Orthorhombic WVSiN from first principles

This crystal was modelled from WMoSiN (Pmm2; itself made from Mo2CN by substitution) by replacing Mo by V.

How was it computed?
The geometry is from PBE (Quantum ESPRESSO, 50 Ry cutoff) under symmetry constraints. Values from the machine-learned potential SevenNet-0 and LDA (VASP) follow a separate relaxation.

Computing times, on virtual CPUs of a shared server
Method | k-points | One run
PBE (Quantum ESPRESSO) | 14×14×7 | 2.2 min on 2 CPUs
LDA (VASP) | 14×14×7 | not given
r2SCAN+rVV10 (VASP) | 14×14×7 | not given
SevenNet-0 | n/a | under 1 s on 1 CPU
One run is the wall time to compute the 4-atom cell from scratch, at fixed geometry with those k-points, plus any analysis of its bands, orbitals and charges, which differs between methods.

The density of states is a broadened average over interpolated bands, and can be 20% or more from the value at the Fermi level itself. The properties listed below are for a state without spin. A further run found that under PBE a magnetic state lies lower, so the missing moment comes from the set-up and isn't that functional's prediction. The Fermi velocity is from interpolated bands, which at times puts it 10 to 20% too low.

Where are the atoms?
The crystal is orthorhombic, Pmm2 (No. 25), with a = 2.756 Å, b = 2.880 Å, c = 6.199 Å. Its sites are N 1b (0, 1/2, 0.490); Si 1a (0, 0, 0.982); V 1d (1/2, 1/2, 0.241); W 1c (1/2, 0, 0.621).

What is known of its stability?
At 0 K, SevenNet-0 finds no imaginary vibration in a supercell of 16 atoms.

What does the calculation predict?
Property | Method and value
Formation energy (eV/atom) | PBE gives −0.282, SevenNet-0 gives −0.364, LDA gives −0.526
Volume per atom (Å³) | PBE gives 12.30, SevenNet-0 gives 12.54, LDA gives 11.82
Bulk modulus (GPa) | SevenNet-0 gives 275
Density of states at E_F (states/eV per atom) | PBE gives 0.58, LDA gives 0.54
Mean Fermi velocity (10⁵ m/s) | PBE gives 2.7, LDA gives 2.8

It has no band gap in PBE, and the states at the Fermi level are mainly V d.